Hexagonal Pt6Ta2Si from first principles

Pt6Ta2Si was built from Pt6Ge2Si (P-6; itself made from Pt2Ge by substitution) by replacing Ge by Ta.

How was it computed?
Structure relaxed by PBEsol in the program Quantum ESPRESSO. Relaxed separately: the machine-learned potential PET-OMAD-S.

Computing times, on virtual CPUs of a shared server
Method | k-points | One run
PBEsol (Quantum ESPRESSO) | 5×5×9 | 1.9 min on 4 CPUs
r2SCAN (VASP) | 5×5×9 | not given
PET-OMAD-S | n/a | under 1 s on 1 CPU
One run is the wall time to compute the 9-atom cell from scratch, at fixed geometry with those k-points, plus any analysis of its bands, orbitals and charges, which differs between methods.

The cell's proportions changed by 39% as it relaxed. The density of states is a broadened average over interpolated bands, and can be 20% or more from the value at the Fermi level itself.

Where are the atoms?
data_Pt6Ta2Si
_symmetry_space_group_name_H-M 'P-6'
_symmetry_Int_Tables_number 174
_cell_length_a 7.515
_cell_length_b 7.515
_cell_length_c 2.824
_cell_angle_alpha 90
_cell_angle_beta 90
_cell_angle_gamma 120
loop_
_atom_site_label
_atom_site_fract_x
_atom_site_fract_y
_atom_site_fract_z
Si1 0.6667 0.3333 0
Ta1 0.3333 0.6667 0
Ta2 0 0 0.5
Pt1 0.0037 0.6393 0.5
Pt2 0.32 0.018 0

What does the calculation predict?
Method | Formation energy (eV/atom) | Volume per atom (Å³) | Bulk modulus (GPa) | Density of states within 0.4 eV of E_F (states/eV per atom)
PBEsol | −0.525 | 15.35 | n/a | 0.56
PET-OMAD-S | −0.556 | 15.37 | 236 | n/a

It has no band gap in PBEsol, and the states at the Fermi level are mainly Pt d and Ta d.

What is known of its stability?
At 0 K, PET-OMAD-S finds no imaginary vibration in a supercell of 36 atoms.